Relaxed structures: Ru5Ir

Films of Ru5Ir with (10-10) faces were cut to different thicknesses. Each has the bulk's composition, and bare surfaces. Indices refer to the conventional cell of the ordered crystal (P-62m). On the hexagonal axes of the simpler crystal in which Ru and Ir aren't told apart, (10-10) is of the type {11-20}. The in-plane lattice was held at the bulk's, and all atoms relaxed.

The (10-10) surface of Ru5Ir (P-62m), 4.0 Å film, relaxed in r2SCAN:
6
Lattice="4.6933 0 0 0 4.2776 0 0 0 15.7125" pbc="T T F"
Ru 0.154 0 6.63
Ru 1.395 2.139 6.638
Ir 2.524 0 7.856
Ru 3.765 2.139 7.856
Ru 0.154 0 9.083
Ru 1.395 2.139 9.075

The (10-10) surface of Ru5Ir (P-62m), 4.0 Å film, relaxed in PBEsol:
6
Lattice="4.6729 0 0 0 4.2613 0 0 0 15.7125" pbc="T T F"
Ru 0.141 0 6.634
Ru 1.402 2.131 6.642
Ir 2.499 0 7.856
Ru 3.76 2.131 7.856
Ru 0.141 0 9.078
Ru 1.402 2.131 9.071

The (10-10) surface of Ru5Ir (P-62m), 4.0 Å film, relaxed in r2SCAN+SOC:
6
Lattice="4.6951 0 0 0 4.2767 0 0 0 15.7125" pbc="T T F"
Ru 0.154 0 6.628
Ru 1.395 2.138 6.637
Ir 2.524 0 7.856
Ru 3.769 2.138 7.856
Ru 0.154 0 9.084
Ru 1.395 2.138 9.076

The (10-10) surface of Ru5Ir (P-62m), 8.1 Å film, relaxed in r2SCAN:
12
Lattice="4.6933 0 0 0 4.2776 0 0 0 19.7598" pbc="T T F"
Ru 0.071 0 6.619
Ru 1.478 2.139 6.605
Ir 2.429 0 7.835
Ru 3.846 2.139 7.845
Ru 0.021 0 9.184
Ru 1.542 2.139 9.187
Ru 2.368 0 10.576
Ru 3.888 2.139 10.572
Ir 0.082 0 11.925
Ru 1.499 2.139 11.915
Ru 2.417 0 13.141
Ru 3.825 2.139 13.154

The (10-10) surface of Ru5Ir (P-62m), 8.1 Å film, relaxed in PBEsol:
12
Lattice="4.6729 0 0 0 4.2613 0 0 0 19.7598" pbc="T T F"
Ru 0.054 0 6.627
Ru 1.491 2.131 6.615
Ir 2.405 0 7.847
Ru 3.839 2.131 7.856
Ru 0.017 0 9.19
Ru 1.539 2.131 9.194
Ru 2.353 0 10.57
Ru 3.875 2.131 10.565
Ir 0.069 0 11.913
Ru 1.503 2.131 11.904
Ru 2.391 0 13.133
Ru 3.828 2.131 13.145

The (10-10) surface of Ru5Ir (P-62m), 8.1 Å film, relaxed in r2SCAN+SOC:
12
Lattice="4.6951 0 0 0 4.2767 0 0 0 19.7598" pbc="T T F"
Ru 0.071 0 6.618
Ru 1.479 2.138 6.602
Ir 2.428 0 7.834
Ru 3.848 2.138 7.847
Ru 0.021 0 9.186
Ru 1.542 2.138 9.186
Ru 2.368 0 10.574
Ru 3.89 2.138 10.574
Ir 0.081 0 11.926
Ru 1.501 2.138 11.913
Ru 2.419 0 13.142
Ru 3.826 2.138 13.158

The (10-10) surface of Ru5Ir (P-62m), 12.1 Å film, relaxed in r2SCAN:
18
Lattice="4.6933 0 0 0 4.2776 0 0 0 23.807" pbc="T T F"
Ru 0.035 0 6.596
Ru 1.512 2.139 6.589
Ir 2.408 0 7.823
Ru 3.867 2.139 7.834
Ru 0.006 0 9.179
Ru 1.56 2.139 9.182
Ru 3.905 2.139 10.549
Ru 2.346 0 10.564
Ir 0.014 0 11.904
Ru 1.559 2.139 11.904
Ru 2.346 0 13.243
Ru 3.905 2.139 13.258
Ru 0.006 0 14.628
Ru 1.56 2.139 14.625
Ir 2.408 0 15.984
Ru 3.867 2.139 15.973
Ru 0.035 0 17.211
Ru 1.512 2.139 17.218

The (10-10) surface of Ru5Ir (P-62m), 12.1 Å film, relaxed in PBEsol:
18
Lattice="4.6729 0 0 0 4.2613 0 0 0 23.807" pbc="T T F"
Ru 0.023 0 6.616
Ru 1.522 2.131 6.61
Ir 2.388 0 7.847
Ru 3.857 2.131 7.855
Ru 0.004 0 9.193
Ru 1.554 2.131 9.197
Ru 2.335 0 10.567
Ru 3.89 2.131 10.554
Ir 0.011 0 11.904
Ru 1.554 2.131 11.904
Ru 2.335 0 13.24
Ru 3.89 2.131 13.253
Ru 0.004 0 14.614
Ru 1.554 2.131 14.61
Ir 2.388 0 15.96
Ru 3.857 2.131 15.952
Ru 0.023 0 17.191
Ru 1.522 2.131 17.197

The (10-10) surface of Ru5Ir (P-62m), 12.1 Å film, relaxed in r2SCAN+SOC:
18
Lattice="4.6951 0 0 0 4.2767 0 0 0 23.807" pbc="T T F"
Ru 0.042 0 6.598
Ru 1.506 2.138 6.587
Ir 2.411 0 7.822
Ru 3.866 2.138 7.835
Ru 0.007 0 9.18
Ru 1.559 2.138 9.181
Ru 3.906 2.138 10.549
Ru 2.348 0 10.563
Ir 0.014 0 11.904
Ru 1.56 2.138 11.904
Ru 2.348 0 13.244
Ru 3.906 2.138 13.258
Ru 0.007 0 14.627
Ru 1.559 2.138 14.626
Ir 2.411 0 15.985
Ru 3.866 2.138 15.972
Ru 0.042 0 17.209
Ru 1.506 2.138 17.22

The (10-10) surface of Ru5Ir (P-62m), 16.2 Å film, relaxed in r2SCAN:
24
Lattice="4.6933 0 0 0 4.2776 0 0 0 27.8543" pbc="T T F"
Ru 0.027 0 6.583
Ru 1.521 2.139 6.582
Ir 2.403 0 7.815
Ru 3.869 2.139 7.828
Ru 0.004 0 9.175
Ru 1.564 2.139 9.177
Ru 3.904 2.139 10.543
Ru 2.346 0 10.553
Ir 0.01 0 11.893
Ru 1.564 2.139 11.893
Ru 2.344 0 13.238
Ru 3.911 2.139 13.251
Ru 4.69 0 14.616
Ru 1.565 2.139 14.603
Ir 2.356 0 15.962
Ru 3.911 2.139 15.961
Ru 4.693 0 17.301
Ru 1.557 2.139 17.311
Ru 2.351 0 18.68
Ru 3.91 2.139 18.678
Ir 0.056 0 20.039
Ru 1.522 2.139 20.026
Ru 2.374 0 21.272
Ru 3.868 2.139 21.272

The (10-10) surface of Ru5Ir (P-62m), 16.2 Å film, relaxed in PBEsol:
24
Lattice="4.6729 0 0 0 4.2613 0 0 0 27.8543" pbc="T T F"
Ru 0.019 0 6.611
Ru 1.526 2.131 6.611
Ir 2.385 0 7.846
Ru 3.857 2.131 7.855
Ru 0.003 0 9.197
Ru 1.557 2.131 9.199
Ru 2.336 0 10.566
Ru 3.888 2.131 10.557
Ir 0.008 0 11.901
Ru 1.558 2.131 11.902
Ru 2.334 0 13.244
Ru 3.894 2.131 13.255
Ru 4.67 0 14.611
Ru 1.558 2.131 14.6
Ir 2.345 0 15.953
Ru 3.894 2.131 15.952
Ru 4.672 0 17.289
Ru 1.551 2.131 17.297
Ru 2.339 0 18.658
Ru 3.893 2.131 18.655
Ir 0.049 0 20.008
Ru 1.521 2.131 19.999
Ru 2.355 0 21.243
Ru 3.863 2.131 21.244

The (10-10) surface of Ru5Ir (P-62m), 16.2 Å film, relaxed in r2SCAN+SOC:
24
Lattice="4.6951 0 0 0 4.2767 0 0 0 27.8543" pbc="T T F"
Ru 0.032 0 6.582
Ru 1.517 2.138 6.58
Ir 2.405 0 7.814
Ru 3.869 2.138 7.828
Ru 0.005 0 9.175
Ru 1.564 2.138 9.175
Ru 3.905 2.138 10.543
Ru 2.347 0 10.551
Ir 0.009 0 11.892
Ru 1.565 2.138 11.893
Ru 2.345 0 13.239
Ru 3.913 2.138 13.252
Ru 4.693 0 14.615
Ru 1.566 2.138 14.603
Ir 2.357 0 15.962
Ru 3.912 2.138 15.961
Ru 0 0 17.303
Ru 1.558 2.138 17.312
Ru 2.352 0 18.68
Ru 3.911 2.138 18.679
Ir 0.058 0 20.04
Ru 1.521 2.138 20.026
Ru 2.38 0 21.272
Ru 3.864 2.138 21.275
